Computed properties of Cd2Mg8S8TeSe (Pm)

Cd2Mg8S8TeSe was derived from CdZn4S4Te (R3m; itself made from ZnS by substitution) by replacing 50% of the Te by Se in an ordered pattern, then replacing Zn by Mg.

How was it computed?
We optimised the atoms and lattice with plane-wave PBEsol in VASP, keeping the symmetry. We then ran the hybrid HSE06@PBE (GPAW) on the result. For comparison we relaxed it with the machine-learned potential SevenNet-0.

Computing times, on virtual CPUs of a shared server
Method | k-points | One run
PBEsol (VASP) | 8×5×2 | not given
HSE06@PBE (GPAW) | 4×3×1 | 3.6 min on 6 CPUs
SevenNet-0 | n/a | under 1 s on 1 CPU
One run is the wall time to compute the 20-atom cell from scratch, at fixed geometry with those k-points, plus any analysis of its bands, orbitals and charges, which differs between methods.

Spin-orbit coupling is left out of the properties listed below, though the crystal holds Te. The formation energy's elemental references include the S8 molecule.

Where are the atoms?
The crystal is monoclinic (Pm). Its primitive cell in POSCAR format:
Cd2Mg8S8TeSe
1.0
0 -4.0976 0
7.0875 0 0.001
-2.3654 0 16.7253
S Mg Cd Se Te
8 8 2 1 1
Direct
0 0.0819 0.2558
0.5 0.5884 0.2522
0.5 0.987 0.4593
0 0.4869 0.4559
0 0.2184 0.6502
0.5 0.7146 0.6466
0 0.9428 0.837
0.5 0.4501 0.8416
0 0.7361 0.2051
0.5 0.2385 0.2163
0.5 0.0364 0.6053
0 0.5338 0.6021
0 0.2674 0.7971
0.5 0.7626 0.7924
0 0.9766 0.9827
0.5 0.5101 0.9884
0 0.134 0.4066
0.5 0.6379 0.4038
0 0.681 0.0498
0.5 0.1821 0.0518

What does the calculation predict?
Band gap (eV): PBEsol gives 1.23, HSE06@PBE gives 2.11
Formation energy (eV/atom): PBEsol gives −1.155, SevenNet-0 gives −1.171
Volume per atom (Å³): PBEsol gives 24.29, SevenNet-0 gives 25.07
Bulk modulus (GPa): SevenNet-0 gives 48

In PBEsol the gap is direct; the valence edge is mainly Te p; the conduction edge is mainly S s and Cd s.

What is known of its stability?
At 0 K, SevenNet-0 finds no imaginary vibration in a supercell of 40 atoms.